Relaxed structures: Sc3Al2N5

Biaxial strain was applied to Sc3Al2N5 in the (11-20) plane. Positive strain is tensile. Indices refer to the conventional cell of the ordered crystal (R-3m). On the cubic axes of the simpler crystal in which Al and Sc aren't told apart, (11-20) is of the type {110}. The atoms and the rest of the lattice relaxed, so that the only stress is the imposed one.

Sc3Al2N5 (R-3m), -1% biaxial strain in the (11-20) plane, relaxed in PBE (VASP):
{"group": "C2/m", "cell": {"a": 5.281, "b": 3.095, "c": 12.555, "beta": 98.06}, "sites": [["Al", "4i", 0.1996, 0, 0.5929], ["N", "2d", 0, 0.5, 0.5], ["N", "4i", 0.1024, 0, 0.3173], ["N", "4i", 0.2007, 0.5, 0.1057], ["Sc", "2a", 0, 0, 0], ["Sc", "4i", 0.0985, 0.5, 0.7886]]}

Sc3Al2N5 (R-3m), +1% biaxial strain in the (11-20) plane, relaxed in PBE (VASP):
{"group": "C2/m", "cell": {"a": 5.387, "b": 3.065, "c": 12.809, "beta": 98.06}, "sites": [["Al", "4i", 0.1957, 0, 0.5931], ["N", "2d", 0, 0.5, 0.5], ["N", "4i", 0.1092, 0, 0.3169], ["N", "4i", 0.2031, 0.5, 0.1055], ["Sc", "2a", 0, 0, 0], ["Sc", "4i", 0.0939, 0.5, 0.7889]]}

Sc3Al2N5 (R-3m), +2% biaxial strain in the (11-20) plane, relaxed in PBE (VASP):
{"group": "C2/m", "cell": {"a": 5.441, "b": 3.052, "c": 12.935, "beta": 98.06}, "sites": [["Al", "4i", 0.1938, 0, 0.5932], ["N", "2d", 0, 0.5, 0.5], ["N", "4i", 0.1129, 0, 0.3168], ["N", "4i", 0.2044, 0.5, 0.1054], ["Sc", "2a", 0, 0, 0], ["Sc", "4i", 0.0915, 0.5, 0.789]]}

Sc3Al2N5 (R-3m), +2% biaxial strain in the (11-20) plane, other dimensions held, relaxed in PBE (VASP):
{"group": "C2/m", "cell": {"a": 5.441, "b": 3.08, "c": 12.935, "beta": 98.06}, "sites": [["Al", "4i", 0.1951, 0, 0.5933], ["N", "2d", 0, 0.5, 0.5], ["N", "4i", 0.1106, 0, 0.3166], ["N", "4i", 0.2036, 0.5, 0.1054], ["Sc", "2a", 0, 0, 0], ["Sc", "4i", 0.093, 0.5, 0.7891]]}
